Relaxed structures: RhAl

Films of RhAl with (110) faces were cut to different thicknesses. Each has the bulk's composition, and bare surfaces. The in-plane lattice was held at the bulk's, and all atoms relaxed.

The (110) surface of RhAl (Pm-3m), 6.4 Å film, relaxed in PBE (GPAW):
6
Lattice="3.0096 0 0 0 4.2562 0 0 0 17.2452" pbc="T T F"
Al 0 2.128 6.457
Rh 1.505 0 6.579
Al 0 0 8.623
Rh 1.505 2.128 8.623
Rh 1.505 0 10.667
Al 0 2.128 10.788

The (110) surface of RhAl (Pm-3m), 10.6 Å film, relaxed in PBE (GPAW):
10
Lattice="3.0096 0 0 0 4.2562 0 0 0 21.4905" pbc="T T F"
Al 0 2.128 6.411
Rh 1.505 0 6.58
Al 0 0 8.595
Rh 1.505 2.128 8.656
Rh 1.505 0 10.745
Al 0 2.128 10.745
Rh 1.505 2.128 12.835
Al 0 0 12.895
Rh 1.505 0 14.911
Al 0 2.128 15.079
